Relaxed structures: Sc5InN6

One point defect at a time was put into Sc5InN6: N vacancy (next to 1 In and 5 Sc); Sc vacancy (site 1 of 3). The perfect cell has 24 atoms. Its lattice was held, and the atoms relaxed.

A neutral N vacancy (next to 1 In and 5 Sc) in Sc5InN6 (C2/m), 24-atom cell, relaxed in PBEsol:
23
Lattice="1.8474 3.1875 -5.1882 -1.8474 3.1875 5.1882 6.4164 -1.5938 5.1708" pbc="T T T"
Sc 0.985 3.265 -2.518
N 1.878 1.598 -1.365
Sc 5.469 1.649 -0.081
In 0.01 1.59 -0.009
Sc 2.748 3.192 0.01
N 3.688 1.587 1.253
N 6.403 3.188 1.308
N 0.966 0.01 1.359
N 0.974 3.182 1.356
Sc 4.504 -0.002 2.605
Sc 1.856 1.604 2.573
Sc 4.601 3.189 2.555
Sc 1.822 4.771 2.569
Sc -0.868 3.106 2.68
N 5.47 1.561 3.775
N 2.78 0.003 3.883
N 0.021 1.594 3.858
N 2.785 3.186 3.907
Sc 3.627 1.54 5.11
Sc 0.946 3.182 5.194
In 6.224 3.188 5.312
N 1.846 1.601 6.442
N 3.62 1.624 8.96
